Crystal record: TlNiAlF6 (P-31c)

The starting structure is that of LiPdGaF6 (P-31c), with Pd replaced by Ni, Ga replaced by Al, and Li replaced by Tl.

Method
VASP relaxed the atoms and the lattice in PBE+U, with PBE PAW potentials (F, Al, Ni_pv, Tl_d), a 520 eV cutoff, Gaussian smearing of 0.05 eV, U = 6.2 eV on Ni d and 5×5×3 k-points along the computed cell's own vectors. r2SCAN was run once at that geometry, with no U, from the same starting spins. The spins are collinear and spin–orbit coupling is left out, so no moment has an orbital part. An atom's moment is the part within a sphere round it, so the atoms' moments needn't add up to the cell's. In a test, such moments on V to Ni lay typically 0.2 to 0.4 μB from measured ordered moments. In a test, a search of spin orders like the one below ended with antiparallel spins for three in four known antiferromagnets, and with parallel ones for seven in eight ferromagnets.

Computing times, on virtual CPUs of a shared Intel Xeon server
Method | k-points | Work | Runs | Total CPU time
PBE+U (VASP) | 5×5×3 | 1 cell of 18 atoms, relaxed | 3 | 42 min
r2SCAN (VASP) | 5×5×3 | 1 cell of 18 atoms, fixed geometry | 1 | 40 min
A total includes any relaxation, mostly from another method's geometry, and further runs for band edges, spin states, other properties or references, whose cells and meshes can differ.

The PBE+U formation energy is against the pure elements, each relaxed by the same method but with no U on Ni. It includes the fitted corrections of Wang et al. (2021) that the Materials Project uses: −0.462 eV for each F and −2.541 eV for each Ni. In a test on known compounds, such values lay typically 0.05 eV per atom from measured enthalpies, and over 0.18 in one case of ten. It doesn't show whether the crystal is stable against other compounds.

Structure
The crystal is trigonal, P-31c (No. 163), with a = 5.569 Å, c = 8.741 Å. These and the sites are of the conventional cell, and the computed one has 18 atoms.

Element | Site | Position | Spin moment in PBE+U (μB) | Spin moment in r2SCAN (μB)
F | 12i | 0.2430, 0.3681, 0.1184 | 0.02 | 0.03
Al | 2c | 1/3, 2/3, 1/4 | 0.01 | 0.01
Ni | 2b | 0, 0, 0 | 1.86 | 1.80
Tl | 2d | 2/3, 1/3, 1/4 | 0.00 | 0.00

Results
Net spin moment of the 18-atom cell: PBE+U gives 4.00 μB, r2SCAN gives 4.00 μB
Formation energy: PBE+U gives −2.814 eV/atom
Volume: PBE+U gives 13.04 Å³ per atom

In PBE+U the state given has parallel spins, and a gap at the computed k-points. Its spins started with sizes of 3 μB on Ni. The crystal was first relaxed from a start with parallel spins, and one other pattern of signs was then tried at that geometry. The first state is the one given. The other had antiparallel spins that cancel, and lay within 1 meV per atom of Ni of it, above or below. So small a difference leaves the true order open. The relaxation kept the symmetry of the atoms and their starting spins. Any distortions of under 0.02 Å were then averaged out.